Computed properties of ScTi2InC (P4/mmm)

The starting structure is a calculated one from the Alexandria database (agm001446474).

r2SCAN: meta-GGA DFT (our DFT code), gave the structure
HSE06: hybrid DFT (our DFT code), relaxed for itself
PBEsol: plane-wave DFT (our DFT code), relaxed for itself
RPA@r2SCAN: random-phase approximation (VASP), at the r2SCAN geometry

Computing times, on virtual CPUs of a shared AMD EPYC server
Method | k-points | One run
r2SCAN (our DFT code) | 8×8×8 | 28 s on 1 CPU
r2SCAN (VASP) | 8×8×8 | not given
PBEsol (our DFT code) | 8×8×8 | 19 s on 1 CPU
SCAN (VASP) | 8×8×8 | not given
HSE06 (our DFT code) | 7×7×7 | 41 s on 2 CPUs
RPA@r2SCAN (VASP) | n/a | not given
PBEsol+DMFT (w2dynamics) | 12×12×10 | not given
One run is the wall time to compute the 5-atom cell from scratch, at fixed geometry with those k-points, plus any analysis of its bands, orbitals and charges, which differs between methods. The RPA's time for a cell covers about twenty starts of its program, on the primitive cell and several k-meshes, which count as one run. DMFT's k-points and times are for primitive cells, which can have fewer atoms, and one run covers its bands and all the iterations of its loop.

The formation energy's elemental references include diamond-cubic C. The RPA's numerical error is about 5 meV per atom in a crystal with a clear gap and 15 in one without, or at times three times that, so it doesn't resolve smaller differences. HSE06 tends to make a metal's bands too wide and its moments too large, so a GGA is often nearer to measurement. The density of states is a broadened average over interpolated bands, and can be 20% or more from the value at the Fermi level itself.

The crystal is tetragonal (P4/mmm). Its primitive cell in extended XYZ format, in Å:
5
Lattice="4.2628 0 0 0 4.2628 0 0 0 4.4708" pbc="T T T"
C 0 0 2.235
Sc 0 0 0
Ti 0 2.131 2.235
Ti 2.131 0 2.235
In 2.131 2.131 0

At 0 K, r2SCAN finds no imaginary vibration at the zone centre.

Formation energy (eV/atom): r2SCAN gives −0.702, HSE06 gives −0.667, PBEsol gives −0.638, RPA@r2SCAN gives −0.618
Volume per atom (Å³): r2SCAN gives 16.25, HSE06 gives 16.05, PBEsol gives 15.85
Bulk modulus (GPa): HSE06 gives 142, PBEsol gives 138
Density of states at E_F (states/eV per atom): r2SCAN gives 0.62, HSE06 gives 0.46, PBEsol gives 0.65
Shear modulus (GPa): HSE06 gives 108, PBEsol gives 101
Debye temperature from elasticity (K): HSE06 gives 574, PBEsol gives 556
Highest phonon at Γ (cm⁻¹): r2SCAN gives 620, HSE06 gives 640, PBEsol gives 632

It has no band gap in r2SCAN, and the states at the Fermi level are mainly Ti d. It has none in HSE06 either. Dynamical mean-field theory (PBEsol+DMFT in w2dynamics; U = 3.7 eV and J = 0.57 eV on Ti d) describes the paramagnet at 600 K. Such results depend on U and J. The paramagnet is a Fermi liquid. It has a mass enhancement of 1.2 and no large unscreened d moment.